Relaxed structures: Ga2Al2P3Sb

The amount of Ge in Ga2Al2P3Sb was varied, by putting it in place of one Al atom (next to 3 P and 1 Sb) in cells of 32 and 16 atoms. In each cell the atoms and the lattice relaxed.

Ga2Al2P3Sb (P3m1), relaxed in SOGGA (VASP):
{"group": "P3m1", "cell": {"a": 3.951, "c": 13.033}, "sites": [["Al", "1a", 0, 0, 0.2443], ["Al", "1a", 0, 0, 0.769], ["Ga", "1c", "2/3", "1/3", 0.0058], ["Ga", "1c", "2/3", "1/3", 0.4798], ["P", "1a", 0, 0, 0.0619], ["P", "1c", "2/3", "1/3", 0.3004], ["P", "1c", "2/3", "1/3", 0.8238], ["Sb", "1a", 0, 0, 0.5649]]}

Ga2Al2P3Sb (P3m1), relaxed in r2SCAN+D3(BJ) (our DFT code):
{"group": "P3m1", "cell": {"a": 3.952, "c": 13.057}, "sites": [["Al", "1a", 0, 0, 0.2451], ["Al", "1a", 0, 0, 0.7674], ["Ga", "1c", "2/3", "1/3", 0.0049], ["Ga", "1c", "2/3", "1/3", 0.481], ["P", "1a", 0, 0, 0.063], ["P", "1c", "2/3", "1/3", 0.3012], ["P", "1c", "2/3", "1/3", 0.823], ["Sb", "1a", 0, 0, 0.5645]]}

Ga2Al2P3Sb (P3m1), relaxed in HSE06 (our DFT code):
{"group": "P3m1", "cell": {"a": 3.976, "c": 13.112}, "sites": [["Al", "1a", 0, 0, 0.2451], ["Al", "1a", 0, 0, 0.7673], ["Ga", "1c", "2/3", "1/3", 0.0051], ["Ga", "1c", "2/3", "1/3", 0.4814], ["P", "1a", 0, 0, 0.063], ["P", "1c", "2/3", "1/3", 0.301], ["P", "1c", "2/3", "1/3", 0.8228], ["Sb", "1a", 0, 0, 0.5643]]}

Ga2Al2P3Sb (P3m1), relaxed in PBE0 (our DFT code):
{"group": "P3m1", "cell": {"a": 3.973, "c": 13.105}, "sites": [["Al", "1a", 0, 0, 0.2451], ["Al", "1a", 0, 0, 0.7673], ["Ga", "1c", "2/3", "1/3", 0.0051], ["Ga", "1c", "2/3", "1/3", 0.4814], ["P", "1a", 0, 0, 0.063], ["P", "1c", "2/3", "1/3", 0.301], ["P", "1c", "2/3", "1/3", 0.8229], ["Sb", "1a", 0, 0, 0.5643]]}

Ge substituting for Al (next to 3 P and 1 Sb) in Ga2Al2P3Sb (P3m1), 12.5% Ge, spin-polarized, relaxed in r2SCAN (our DFT code):
{"group": "P3m1", "cell": {"a": 7.969, "c": 13.083}, "sites": [["Al", "1c", "2/3", "1/3", 0.2438], ["Al", "3d", 0.1665, 0.3331, 0.7674], ["Al", "3d", 0.1667, 0.3333, 0.2452], ["Ga", "1a", 0, 0, 0.005], ["Ga", "1a", 0, 0, 0.4809], ["Ga", "3d", 0.0015, 0.5007, 0.0051], ["Ga", "3d", 0.0019, 0.5009, 0.4816], ["Ge", "1c", "2/3", "1/3", 0.7697], ["P", "1a", 0, 0, 0.3009], ["P", "1a", 0, 0, 0.8228], ["P", "1c", "2/3", "1/3", 0.061], ["P", "3d", 0.0086, 0.5043, 0.8234], ["P", "3d", 0.1666, 0.3333, 0.063], ["P", "3d", 0.5003, 0.0005, 0.301], ["Sb", "1c", "2/3", "1/3", 0.5631], ["Sb", "3d", 0.1663, 0.3326, 0.5643]]}

Ge substituting for Al (next to 3 P and 1 Sb) in Ga2Al2P3Sb (P3m1), 12.5% Ge, spin-polarized, relaxed in PBEsol (our DFT code):
{"group": "P3m1", "cell": {"a": 7.939, "c": 13.065}, "sites": [["Al", "1c", "2/3", "1/3", 0.2413], ["Al", "3d", 0.1666, 0.3331, 0.2437], ["Al", "3d", 0.1669, 0.3338, 0.77], ["Ga", "1a", 0, 0, 0.0056], ["Ga", "1a", 0, 0, 0.4796], ["Ga", "3d", 0.0025, 0.5012, 0.0056], ["Ga", "3d", 0.5, 0.0001, 0.4791], ["Ge", "1c", "2/3", "1/3", 0.7747], ["P", "1a", 0, 0, 0.3003], ["P", "1a", 0, 0, 0.8231], ["P", "1c", "2/3", "1/3", 0.0589], ["P", "3d", 0.0103, 0.5051, 0.8245], ["P", "3d", 0.1665, 0.333, 0.062], ["P", "3d", 0.5004, 0.0008, 0.2994], ["Sb", "1c", "2/3", "1/3", 0.5663], ["Sb", "3d", 0.1668, 0.3336, 0.5656]]}

Ge substituting for Al (next to 3 P and 1 Sb) in Ga2Al2P3Sb (P3m1), 12.5% Ge, spin-polarized, relaxed in SOGGA (VASP):
{"group": "P3m1", "cell": {"a": 7.916, "c": 13.013}, "sites": [["Al", "1c", "2/3", "1/3", 0.2408], ["Al", "3d", 0.1667, 0.3333, 0.2437], ["Al", "3d", 0.1668, 0.3335, 0.7705], ["Ga", "1a", 0, 0, 0.0059], ["Ga", "1a", 0, 0, 0.479], ["Ga", "3d", 0.0025, 0.5012, 0.0055], ["Ga", "3d", 0.5003, 0.0006, 0.479], ["Ge", "1c", "2/3", "1/3", 0.7759], ["P", "1a", 0, 0, 0.2998], ["P", "1a", 0, 0, 0.8235], ["P", "1c", "2/3", "1/3", 0.0581], ["P", "3d", 0.0095, 0.5047, 0.8244], ["P", "3d", 0.1666, 0.3332, 0.0616], ["P", "3d", 0.5006, 0.0011, 0.2993], ["Sb", "1c", "2/3", "1/3", 0.5677], ["Sb", "3d", 0.1668, 0.3336, 0.5657]]}

Ge substituting for Al (next to 3 P and 1 Sb) in Ga2Al2P3Sb (P3m1), 12.5% Ge, spin-polarized, relaxed in r2SCAN+D3(BJ) (our DFT code):
{"group": "P3m1", "cell": {"a": 7.932, "c": 13.02}, "sites": [["Al", "1c", "2/3", "1/3", 0.2437], ["Al", "3d", 0.1665, 0.3329, 0.7674], ["Al", "3d", 0.1667, 0.3334, 0.2452], ["Ga", "1a", 0, 0, 0.0052], ["Ga", "1a", 0, 0, 0.4807], ["Ga", "3d", 0.0014, 0.5007, 0.0051], ["Ga", "3d", 0.0017, 0.5009, 0.4815], ["Ge", "1c", "2/3", "1/3", 0.7701], ["P", "1a", 0, 0, 0.3007], ["P", "1a", 0, 0, 0.8228], ["P", "1c", "2/3", "1/3", 0.0607], ["P", "3d", 0.0083, 0.5042, 0.8232], ["P", "3d", 0.1667, 0.3333, 0.0629], ["P", "3d", 0.5003, 0.0006, 0.3009], ["Sb", "1c", "2/3", "1/3", 0.5637], ["Sb", "3d", 0.1663, 0.3326, 0.5645]]}

Ge substituting for Al (next to 3 P and 1 Sb) in Ga2Al2P3Sb (P3m1), 25% Ge, spin-polarized, relaxed in r2SCAN (our DFT code):
16
Lattice="2.0041 -3.4711 0 -4.0081 0 0 0 0 -25.9626" pbc="T T T"
P 0 -2.314 -23.662
Al 0 0 -22.946
Sb 0 0 -20.281
Ga 0 -2.314 -19.21
P 0 -2.314 -16.847
Al 0 0 -16.122
P 0 0 -13.732
Ga 0 -2.314 -13.018
P 0 -2.314 -10.642
Ge 0 0 -10.026
Sb 0 0 -7.366
Ga 0 -2.314 -6.305
P 0 -2.314 -3.945
Al 0 0 -3.212
P 0 0 -0.832
Ga 0 -2.314 -0.084

Ge substituting for Al (next to 3 P and 1 Sb) in Ga2Al2P3Sb (P3m1), 25% Ge, spin-polarized, relaxed in PBEsol (our DFT code):
16
Lattice="2 -3.4641 0 -4 0 0 0 0 -25.8474" pbc="T T T"
P 0 -2.309 -23.557
Al 0 0 -22.85
Sb 0 0 -20.191
Ga 0 -2.309 -19.117
P 0 -2.309 -16.761
Al 0 0 -16.045
P 0 0 -13.658
Ga 0 -2.309 -12.974
P 0 -2.309 -10.601
Ge 0 0 -9.99
Sb 0 0 -7.339
Ga 0 -2.309 -6.277
P 0 -2.309 -3.924
Al 0 0 -3.199
P 0 0 -0.822
Ga 0 -2.309 -0.088

Ge substituting for Al (next to 3 P and 1 Sb) in Ga2Al2P3Sb (P3m1), 25% Ge, spin-polarized, relaxed in SOGGA (VASP):
16
Lattice="1.9938 -3.4534 0 -3.9877 0 0 0 0 -25.7261" pbc="T T T"
P 0 -2.302 -23.454
Al 0 0 -22.754
Sb 0 0 -20.096
Ga 0 -2.302 -19.013
P 0 -2.302 -16.67
Al 0 0 -15.955
P 0 0 -13.574
Ga 0 -2.302 -12.899
P 0 -2.302 -10.539
Ge 0 0 -9.957
Sb 0 0 -7.318
Ga 0 -2.302 -6.255
P 0 -2.302 -3.914
Al 0 0 -3.195
P 0 0 -0.822
Ga 0 -2.302 -0.099

Ge substituting for Al (next to 3 P and 1 Sb) in Ga2Al2P3Sb (P3m1), 25% Ge, spin-polarized, relaxed in r2SCAN+D3(BJ) (our DFT code):
16
Lattice="1.9949 -3.4553 0 -3.9898 0 0 0 0 -25.8226" pbc="T T T"
P 0 -2.304 -23.534
Al 0 0 -22.824
Sb 0 0 -20.173
Ga 0 -2.304 -19.102
P 0 -2.304 -16.75
Al 0 0 -16.03
P 0 0 -13.65
Ga 0 -2.304 -12.945
P 0 -2.304 -10.579
Ge 0 0 -9.976
Sb 0 0 -7.334
Ga 0 -2.304 -6.275
P 0 -2.304 -3.927
Al 0 0 -3.199
P 0 0 -0.829
Ga 0 -2.304 -0.087
